Relaxed structures: Sr3Ca3Hg4

The amount of Al in Sr3Ca3Hg4 was varied, by putting it in place of one Hg atom (site 3 of 3) in cells of 20 and 10 atoms. In each cell the atoms and the lattice relaxed.

Al substituting for Hg (site 3 of 3) in Sr3Ca3Hg4 (Amm2), 12.5% Al, relaxed in PBEsol (VASP):
{"group": "Imm2", "cell": {"a": 8.868, "b": 12.18, "c": 11.947}, "sites": [["Al", "2a", 0, 0, 0.635], ["Ca", "4c", 0.2442, 0, 0.8367], ["Ca", "4d", 0, 0.2454, 0.7464], ["Ca", "4d", 0, 0.2506, 0.256], ["Hg", "2a", 0, 0, 0.3775], ["Hg", "2b", 0, 0.5, 0.1511], ["Hg", "2b", 0, 0.5, 0.8577], ["Hg", "4d", 0, 0.1329, 0.9937], ["Hg", "4d", 0, 0.3688, 0.4937], ["Sr", "4c", 0.2451, 0, 0.1588], ["Sr", "8e", 0.2434, 0.3385, 0.002]]}

Al substituting for Hg (site 3 of 3) in Sr3Ca3Hg4 (Amm2), 25% Al, relaxed in PBEsol (VASP):
10
Lattice="4.3603 0 0 0 6.1895 5.966 0 -6.1895 5.966" pbc="T T T"
Ca 2.18 0 1.944
Ca 0 -3.045 2.98
Ca 0 3.045 2.98
Al 0 0 4.315
Hg 0 -4.571 6.035
Sr 2.18 -2.016 5.95
Sr 2.18 2.016 5.95
Hg 0 4.571 6.035
Hg 0 0 7.494
Sr 2.18 0 10.01
